Computed properties of Y2Co2RhPb (C2/m)

Y2Co2RhPb was derived from Y2Rh3Ge (R-3m) by replacing 66.7% of the Rh by Co in an ordered pattern, then replacing Ge by Pb.

How was it computed?
The geometry is from PBEsol (our DFT code, 420 eV cutoff) under symmetry constraints. Single-point runs followed with all-electron LDA (VWN) (FLEUR). Values from the machine-learned potential PET-OMat-S follow a separate relaxation.

Computing times, on virtual CPUs of a shared AMD EPYC server
Method | k-points | One run
PBEsol (our DFT code) | 8×8×8 | 1.9 min on 1 CPU
LDA (VWN) (FLEUR) | 8×8×8 | not given
PET-OMat-S | n/a | under 1 s on 1 CPU
One run is the wall time to compute the 6-atom cell from scratch, at fixed geometry with those k-points, plus any analysis of its bands, orbitals and charges, which differs between methods.

Bulk Y2Co2RhPb was computed with parallel spins. At its relaxed geometry under PBEsol, the lower of two antiparallel starts ends within 15 meV per magnetic atom, so the true order is left open.

Where are the atoms?
data_Y2Co2RhPb
_symmetry_space_group_name_H-M 'C2/m'
_symmetry_Int_Tables_number 12
_cell_length_a 8.794
_cell_length_b 5.33
_cell_length_c 5.437
_cell_angle_alpha 90
_cell_angle_beta 123.27
_cell_angle_gamma 90
loop_
_atom_site_label
_atom_site_fract_x
_atom_site_fract_y
_atom_site_fract_z
Pb1 0 0 0
Y1 0.6164 0 0.3667
Co1 0.25 0.25 0
Rh1 0 0 0.5

What is known of its stability?
At 0 K, PBEsol finds it unstable, with imaginary vibration at the zone centre (down to 33i cm⁻¹).

What does the calculation predict?
Method | Formation energy (eV/atom) | Spin moment per atom (μB) | Volume per atom (Å³) | Bulk modulus (GPa)
PBEsol | −0.250 | 0.14 | 17.76 | 121
PET-OMat-S | −0.249 | n/a | 18.54 | 107
LDA (VWN) | n/a | 0.07 | n/a | n/a

It has no band gap in PBEsol. r2SCAN in our DFT code has no result, as it relaxes the crystal to another structure. The hybrid HSE06 in our DFT code has no result, as it relaxes the crystal to another structure.